Relaxed structures: Zr2WMo3

One point defect at a time was put into Zr2WMo3: Zr vacancy; W-on-Zr antisite; W-on-Mo antisite. The perfect cell has 24 atoms. Its lattice was held, and the atoms relaxed.

A neutral Zr vacancy in Zr2WMo3 (R-3m), 24-atom cell, relaxed in r2SCAN:
{"group": "R3m", "cell": {"a": 10.726, "c": 13.224}, "sites": [["Mo", "9b", 0.0837, 0.1674, 0.1666], ["Mo", "9b", 0.1659, 0.0829, 0.8327], ["Mo", "18c", 0.0001, 0.249, 0.5006], ["W", "3a", 0, 0, 0.9999], ["W", "9b", 0.0009, 0.5004, 0.9999], ["Zr", "3a", 0, 0, 0.3761], ["Zr", "9b", 0, 0.5, 0.6248], ["Zr", "9b", 0.0021, 0.501, 0.3745]]}

A neutral Zr vacancy in Zr2WMo3 (R-3m), 24-atom cell, relaxed in PBEsol:
{"group": "R3m", "cell": {"a": 10.64, "c": 13.128}, "sites": [["Mo", "9b", 0.0836, 0.1671, 0.1666], ["Mo", "9b", 0.166, 0.083, 0.8328], ["Mo", "18c", 0.0001, 0.2491, 0.5005], ["W", "3a", 0, 0, 0], ["W", "9b", 0.0006, 0.5003, 0.9999], ["Zr", "3a", 0, 0, 0.3768], ["Zr", "9b", 0, 0.5, 0.6248], ["Zr", "9b", 0.0027, 0.5014, 0.3743]]}

A neutral W-on-Zr antisite in Zr2WMo3 (R-3m), 24-atom cell, relaxed in r2SCAN:
{"group": "R3m", "cell": {"a": 10.726, "c": 13.224}, "sites": [["Mo", "9b", 0.0842, 0.1684, 0.1672], ["Mo", "9b", 0.1662, 0.0831, 0.8316], ["Mo", "18c", 0.001, 0.2482, 0.5007], ["W", "3a", 0, 0, 0.6251], ["W", "3a", 0, 0, 0.9987], ["W", "9b", 0.1685, 0.3369, 0.3336], ["Zr", "3a", 0, 0, 0.3757], ["Zr", "9b", 0, 0.5, 0.6249], ["Zr", "9b", 0.0011, 0.5006, 0.3749]]}

A neutral W-on-Zr antisite in Zr2WMo3 (R-3m), 24-atom cell, relaxed in PBEsol:
{"group": "R3m", "cell": {"a": 10.64, "c": 13.128}, "sites": [["Mo", "9b", 0.0842, 0.1683, 0.1671], ["Mo", "9b", 0.1661, 0.0831, 0.8317], ["Mo", "18c", 0.0009, 0.2482, 0.5007], ["W", "3a", 0, 0, 0.6251], ["W", "3a", 0, 0, 0.9988], ["W", "9b", 0.1684, 0.3369, 0.3335], ["Zr", "3a", 0, 0, 0.3757], ["Zr", "9b", 0, 0.5, 0.6249], ["Zr", "9b", 0.0012, 0.5006, 0.3749]]}

A neutral W-on-Mo antisite in Zr2WMo3 (R-3m), 24-atom cell, relaxed in r2SCAN:
{"group": "C2/m", "cell": {"a": 10.773, "b": 10.726, "c": 7.601, "beta": 90.36}, "sites": [["Mo", "2a", 0, 0, 0], ["Mo", "4f", 0.25, 0.25, 0.5], ["Mo", "8j", 0.1249, 0.1249, 0.2502], ["Mo", "8j", 0.1253, 0.3748, 0.2504], ["W", "2b", 0, 0.5, 0], ["W", "4h", 0, 0.2498, 0.5], ["W", "4i", 0.2497, 0, 0.9998], ["Zr", "4i", 0.1247, 0.5, 0.6258], ["Zr", "4i", 0.1249, 0, 0.6248], ["Zr", "8j", 0.1247, 0.2506, 0.8754]]}

A neutral W-on-Mo antisite in Zr2WMo3 (R-3m), 24-atom cell, relaxed in PBEsol:
{"group": "C2/m", "cell": {"a": 10.692, "b": 10.64, "c": 7.542, "beta": 90.4}, "sites": [["Mo", "2a", 0, 0, 0], ["Mo", "4f", 0.25, 0.25, 0.5], ["Mo", "8j", 0.1249, 0.1249, 0.2502], ["Mo", "8j", 0.1253, 0.3748, 0.2505], ["W", "2b", 0, 0.5, 0], ["W", "4h", 0, 0.2498, 0.5], ["W", "4i", 0.2496, 0, 0.9998], ["Zr", "4i", 0.1247, 0.5, 0.6257], ["Zr", "4i", 0.1249, 0, 0.6247], ["Zr", "8j", 0.1247, 0.2505, 0.8754]]}
